Relaxed structures: SnSi3C4

A uniaxial stress strained SnSi3C4 along [111]. Positive strain is tensile. Indices refer to the conventional cell of the ordered crystal (P-43m). The atoms and the rest of the lattice relaxed, so that the only stress is the imposed one.

SnSi3C4 (P-43m), relaxed in PBE+D3 (CP2K):
{"group": "P-43m", "cell": {"a": 4.539}, "sites": [["C", "4e", 0.2311, 0.2311, 0.2311], ["Si", "3d", 0, 0, 0.5], ["Sn", "1b", 0.5, 0.5, 0.5]]}

SnSi3C4 (P-43m), -1.2% uniaxial strain along [111], relaxed in LDA (our DFT code):
{"group": "R3m", "cell": {"a": 6.363, "c": 7.686}, "sites": [["C", "3a", 0, 0, 0.5185], ["C", "9b", 0.0253, 0.5126, 0.4946], ["Si", "9b", 0.0004, 0.5002, 0.2499], ["Sn", "3a", 0, 0, 0.2481]]}

SnSi3C4 (P-43m), -1.2% uniaxial strain along [111], relaxed in PBEsol (VASP):
{"group": "R3m", "cell": {"a": 6.415, "c": 7.749}, "sites": [["C", "3a", 0, 0, 0.5191], ["C", "9b", 0.0262, 0.5131, 0.4944], ["Si", "9b", 0.0005, 0.5002, 0.2499], ["Sn", "3a", 0, 0, 0.2481]]}

SnSi3C4 (P-43m), -1.2% uniaxial strain along [111], relaxed in r2SCAN (our DFT code):
{"group": "R3m", "cell": {"a": 6.41, "c": 7.743}, "sites": [["C", "3a", 0, 0, 0.0184], ["C", "9b", 0.0252, 0.5126, 0.9946], ["Si", "9b", 0.0004, 0.5002, 0.7499], ["Sn", "3a", 0, 0, 0.7482]]}

SnSi3C4 (P-43m), -1.2% uniaxial strain along [111], relaxed in PBE+D3 (CP2K):
{"group": "R3m", "cell": {"a": 6.429, "c": 7.768}, "sites": [["C", "3a", 0, 0, 0.0189], ["C", "9b", 0.0257, 0.5129, 0.9944], ["Si", "9b", 0.0004, 0.5002, 0.7499], ["Sn", "3a", 0, 0, 0.7484]]}

SnSi3C4 (P-43m), -2.4% uniaxial strain along [111], relaxed in LDA (our DFT code):
{"group": "R3m", "cell": {"a": 6.375, "c": 7.593}, "sites": [["C", "3a", 0, 0, 0.0184], ["C", "9b", 0.0258, 0.5129, 0.9955], ["Si", "9b", 0.0009, 0.5004, 0.7496], ["Sn", "3a", 0, 0, 0.7461]]}

SnSi3C4 (P-43m), -2.4% uniaxial strain along [111], relaxed in PBEsol (VASP):
{"group": "R3m", "cell": {"a": 6.427, "c": 7.655}, "sites": [["C", "3a", 0, 0, 0.0191], ["C", "9b", 0.0269, 0.5134, 0.9953], ["Si", "9b", 0.0009, 0.5005, 0.7497], ["Sn", "3a", 0, 0, 0.746]]}

SnSi3C4 (P-43m), -2.4% uniaxial strain along [111], relaxed in r2SCAN (our DFT code):
{"group": "R3m", "cell": {"a": 6.421, "c": 7.649}, "sites": [["C", "3a", 0, 0, 0.5184], ["C", "9b", 0.0257, 0.5129, 0.4954], ["Si", "9b", 0.0009, 0.5004, 0.2497], ["Sn", "3a", 0, 0, 0.2463]]}

SnSi3C4 (P-43m), -2.4% uniaxial strain along [111], relaxed in PBE+D3 (CP2K):
{"group": "R3m", "cell": {"a": 6.438, "c": 7.673}, "sites": [["C", "3a", 0, 0, 0.0188], ["C", "9b", 0.0262, 0.5131, 0.9951], ["Si", "9b", 0.0008, 0.5004, 0.7497], ["Sn", "3a", 0, 0, 0.7466]]}

SnSi3C4 (P-43m), -3.6% uniaxial strain along [111], relaxed in LDA (our DFT code):
{"group": "R3m", "cell": {"a": 6.387, "c": 7.5}, "sites": [["C", "3a", 0, 0, 0.0184], ["C", "9b", 0.0264, 0.5132, 0.9965], ["Si", "9b", 0.0014, 0.5007, 0.7494], ["Sn", "3a", 0, 0, 0.744]]}

SnSi3C4 (P-43m), -3.6% uniaxial strain along [111], relaxed in PBEsol (VASP):
{"group": "R3m", "cell": {"a": 6.439, "c": 7.561}, "sites": [["C", "3a", 0, 0, 0.019], ["C", "9b", 0.0275, 0.5137, 0.9963], ["Si", "9b", 0.0014, 0.5007, 0.7494], ["Sn", "3a", 0, 0, 0.7438]]}

SnSi3C4 (P-43m), -3.6% uniaxial strain along [111], relaxed in r2SCAN (our DFT code):
{"group": "R3m", "cell": {"a": 6.432, "c": 7.555}, "sites": [["C", "3a", 0, 0, 0.5184], ["C", "9b", 0.0263, 0.5131, 0.4963], ["Si", "9b", 0.0013, 0.5006, 0.2495], ["Sn", "3a", 0, 0, 0.2443]]}

SnSi3C4 (P-43m), -3.6% uniaxial strain along [111], relaxed in PBE+D3 (CP2K):
{"group": "R3m", "cell": {"a": 6.449, "c": 7.579}, "sites": [["C", "3a", 0, 0, 0.5188], ["C", "9b", 0.0268, 0.5134, 0.496], ["Si", "9b", 0.0013, 0.5006, 0.2495], ["Sn", "3a", 0, 0, 0.2447]]}

SnSi3C4 (P-43m), -3.6% uniaxial strain along [111], other dimensions held, relaxed in LDA (our DFT code):
{"group": "R3m", "cell": {"a": 6.352, "c": 7.5}, "sites": [["C", "3a", 0, 0, 0.5185], ["C", "9b", 0.0264, 0.5132, 0.4962], ["Si", "9b", 0.0013, 0.5006, 0.2494], ["Sn", "3a", 0, 0, 0.2446]]}

SnSi3C4 (P-43m), -3.6% uniaxial strain along [111], other dimensions held, relaxed in PBEsol (VASP):
{"group": "R3m", "cell": {"a": 6.404, "c": 7.561}, "sites": [["C", "3a", 0, 0, 0.0191], ["C", "9b", 0.0275, 0.5138, 0.996], ["Si", "9b", 0.0013, 0.5007, 0.7495], ["Sn", "3a", 0, 0, 0.7445]]}

SnSi3C4 (P-43m), -3.6% uniaxial strain along [111], other dimensions held, relaxed in r2SCAN (our DFT code):
{"group": "R3m", "cell": {"a": 6.399, "c": 7.555}, "sites": [["C", "3a", 0, 0, 0.0184], ["C", "9b", 0.0263, 0.5132, 0.996], ["Si", "9b", 0.0012, 0.5006, 0.7495], ["Sn", "3a", 0, 0, 0.7449]]}

SnSi3C4 (P-43m), -3.6% uniaxial strain along [111], other dimensions held, relaxed in PBE+D3 (CP2K):
{"group": "R3m", "cell": {"a": 6.419, "c": 7.579}, "sites": [["C", "3a", 0, 0, 0.5189], ["C", "9b", 0.0268, 0.5134, 0.4958], ["Si", "9b", 0.0012, 0.5006, 0.2495], ["Sn", "3a", 0, 0, 0.2452]]}
